Computed properties of Ba2Hf2P3Br3 (P-6m2)

Ba2Hf2P3Br3 was built from Ba2Hf2P3Cl3 (P-6m2; itself made from BaZrSe3 by substitution) by replacing Cl by Br.

Method
GPAW relaxed the cell in PBEsol, with GPAW's PBE PAW data sets, plane waves to 600 eV, Gaussian smearing of 0.1 eV. A copy was also relaxed with the machine-learned potential PET-MAD-S 1.6.

Computing times, on virtual CPUs of a shared server
Method | k-points | One run
PBEsol (GPAW) | 6×6×5 | 2.7 min on 2 CPUs
PET-MAD-S 1.6 | n/a | under 1 s on 1 CPU
One run is the wall time to compute the 10-atom cell from scratch, at fixed geometry with those k-points, plus any analysis of its bands, orbitals and charges, which differs between methods.

A machine-learned potential finds that this structure, once disturbed, distorts and gains at least 31 meV per atom. The density of states is a broadened average over interpolated bands, and can be 20% or more from the value at the Fermi level itself. The formation energy's elemental references include the Br2 molecule and orthorhombic P.

Structure
The crystal is hexagonal (P-6m2). Its primitive cell in POSCAR format:
Ba2Hf2P3Br3
1.0
-3.4608 5.9943 0
-3.4608 -5.9943 0
0 0 6.3518
P Br Ba Hf
3 3 2 2
Direct
0.8225 0.6451 0.5
0.3549 0.1775 0.5
0.8225 0.1775 0.5
0.1757 0.3515 0
0.6485 0.8243 0
0.1757 0.8243 0
0.6667 0.3333 0
0.3333 0.6667 0.5
0 0 0.7154
0 0 0.2846

Stability
At 0 K, PET-MAD-S 1.6 finds it unstable against strain.

Properties
Formation energy (eV/atom): PBEsol gives −1.261, PET-MAD-S 1.6 gives −1.444
Volume per atom (Å³): PBEsol gives 26.35, PET-MAD-S 1.6 gives 28.12
Density of states at E_F (states/eV per atom): PBEsol gives 0.25

It has no band gap in PBEsol, and the states at the Fermi level are mainly Hf d and P p.